Crystal record: MgReAs2 (R3m)

MgReAs2 was modelled from MgRuAs2 (R3m; itself made from InP by substitution) by replacing Ru by Re.

How was it computed?
Structure relaxed by PBE in the program GPAW. Relaxed separately: the machine-learned potential PET-OMAD-S and rev-vdW-DF2 (VASP).

Computing times, on virtual CPUs of a shared server
Method | k-points | One run
PBE (GPAW) | 11×11×11 | 4.9 min on 2 CPUs
rev-vdW-DF2 (VASP) | 11×11×11 | not given
PET-OMAD-S | n/a | under 1 s on 1 CPU
One run is the wall time to compute the 4-atom cell from scratch, at fixed geometry with those k-points, plus any analysis of its bands, orbitals and charges, which differs between methods.

A machine-learned potential finds that this structure, once disturbed, distorts and gains at least 271 meV per atom. The density of states is a broadened average over interpolated bands, and can be 20% or more from the value at the Fermi level itself. The Fermi velocity is from interpolated bands, which at times puts it 10 to 20% too low.

Where are the atoms?
data_MgReAs2
_symmetry_space_group_name_H-M 'R3m'
_symmetry_Int_Tables_number 160
_cell_length_a 4.139
_cell_length_b 4.139
_cell_length_c 19.622
_cell_angle_alpha 90
_cell_angle_beta 90
_cell_angle_gamma 120
loop_
_atom_site_label
_atom_site_fract_x
_atom_site_fract_y
_atom_site_fract_z
Mg1 0 0 0.9971
As1 0 0 0.8591
As2 0 0 0.3869
Re1 0 0 0.5069

What does the calculation predict?
Formation energy (eV/atom): PBE gives 0.327, PET-OMAD-S gives 0.368, rev-vdW-DF2 gives 0.357
Volume per atom (Å³): PBE gives 24.26, PET-OMAD-S gives 23.28, rev-vdW-DF2 gives 23.63
Density of states at E_F (states/eV per atom): PBE gives 0.95, rev-vdW-DF2 gives 0.88
Mean Fermi velocity (10⁵ m/s): PBE gives 2.5, rev-vdW-DF2 gives 2.6

It has no band gap in PBE, and the states at the Fermi level are mainly Re d.

What is known of its stability?
At 0 K, PET-OMAD-S finds it unstable against strain. In PBE it is unstable against its elements.